Relaxed structures: GdZnGa

In GdZnGa, every Zn atom was replaced by Cd or Hg. Each began in the structure of GdZnGa, and the atoms and the lattice relaxed within its symmetry.

GdZnGa (P63/mmc), spin-polarized, unstable to distortion according to a learned potential, relaxed in PBEsol (VASP):
{"group": "P6_3/mmc", "cell": {"a": 4.379, "c": 7.17}, "sites": [["Ga", "2d", "1/3", "2/3", 0.75], ["Gd", "2a", 0, 0, 0], ["Zn", "2c", "1/3", "2/3", 0.25]]}

GdZnGa (P63/mmc), spin-polarized, unstable to distortion according to a learned potential, relaxed in r2SCAN (VASP):
{"group": "P6_3/mmc", "cell": {"a": 4.4, "c": 7.326}, "sites": [["Ga", "2d", "1/3", "2/3", 0.75], ["Gd", "2a", 0, 0, 0], ["Zn", "2c", "1/3", "2/3", 0.25]]}

GdCdGa (P63/mmc), spin-polarized, unstable to distortion according to a learned potential, relaxed in r2SCAN (VASP):
{"group": "P6_3/mmc", "cell": {"a": 4.672, "c": 7.199}, "sites": [["Cd", "2c", "1/3", "2/3", 0.25], ["Ga", "2d", "1/3", "2/3", 0.75], ["Gd", "2a", 0, 0, 0]]}

GdHgGa (P63/mmc), spin-polarized, unstable to distortion according to a learned potential, relaxed in r2SCAN (VASP):
{"group": "P6_3/mmc", "cell": {"a": 4.635, "c": 7.284}, "sites": [["Ga", "2d", "1/3", "2/3", 0.75], ["Gd", "2a", 0, 0, 0], ["Hg", "2c", "1/3", "2/3", 0.25]]}

GdCdGa (P63/mmc), held on the lattice of GdZnGa, spin-polarized, relaxed in PBEsol (VASP):
{"group": "P6_3/mmc", "cell": {"a": 4.379, "c": 7.17}, "sites": [["Cd", "2c", "1/3", "2/3", 0.25], ["Ga", "2d", "1/3", "2/3", 0.75], ["Gd", "2a", 0, 0, 0]]}

GdCdGa (P63/mmc), held on the lattice of GdZnGa, spin-polarized, relaxed in r2SCAN (VASP):
{"group": "P6_3/mmc", "cell": {"a": 4.4, "c": 7.326}, "sites": [["Cd", "2c", "1/3", "2/3", 0.25], ["Ga", "2d", "1/3", "2/3", 0.75], ["Gd", "2a", 0, 0, 0]]}
